Relaxed structures: Zn2CdO3

In Zn2CdO3, every O atom was replaced by S, Se or Te. Each began in the structure of Zn2CdO3, and the atoms and the lattice relaxed within its symmetry.

Zn2CdO3 (Cmc21), relaxed in HSE06 (our DFT code):
{"group": "Cmc2_1", "cell": {"a": 10.14, "b": 5.843, "c": 5.352}, "sites": [["Cd", "4a", 0, 0.3237, 0.4939], ["O", "4a", 0, 0.3077, 0.9098], ["O", "8b", 0.1807, 0.1524, 0.3695], ["Zn", "8b", 0.1707, 0.1639, 0.9991]]}

Zn2CdO3 (Cmc21), relaxed in LDA (SIESTA):
{"group": "Cmc2_1", "cell": {"a": 10.006, "b": 5.77, "c": 5.263}, "sites": [["Cd", "4a", 0, 0.3236, 0.493], ["O", "4a", 0, 0.3069, 0.9113], ["O", "8b", 0.1812, 0.1519, 0.3697], ["Zn", "8b", 0.171, 0.1637, 0.9987]]}

Zn2CdS3 (Cmc21), relaxed in HSE06 (our DFT code):
{"group": "Cmc2_1", "cell": {"a": 11.831, "b": 6.833, "c": 6.426}, "sites": [["Cd", "4a", 0, 0.327, 0.4989], ["S", "4a", 0, 0.3136, 0.1028], ["S", "8b", 0.177, 0.1567, 0.6309], ["Zn", "8b", 0.1696, 0.1636, 0.9978]]}

Zn2CdSe3 (Cmc21), relaxed in HSE06 (our DFT code):
{"group": "Cmc2_1", "cell": {"a": 12.393, "b": 7.159, "c": 6.751}, "sites": [["Cd", "4a", 0, 0.3276, 0.5019], ["Se", "4a", 0, 0.3151, 0.8953], ["Se", "8b", 0.1761, 0.1576, 0.3694], ["Zn", "8b", 0.1694, 0.1637, 0.0024]]}

Zn2CdSe3 (Cmc21), relaxed in LDA (SIESTA):
{"group": "Cmc2_1", "cell": {"a": 12.231, "b": 7.061, "c": 6.656}, "sites": [["Cd", "4a", 0, 0.3288, 0.5021], ["Se", "4a", 0, 0.3144, 0.8954], ["Se", "8b", 0.1758, 0.1587, 0.3695], ["Zn", "8b", 0.1696, 0.1628, 0.0022]]}
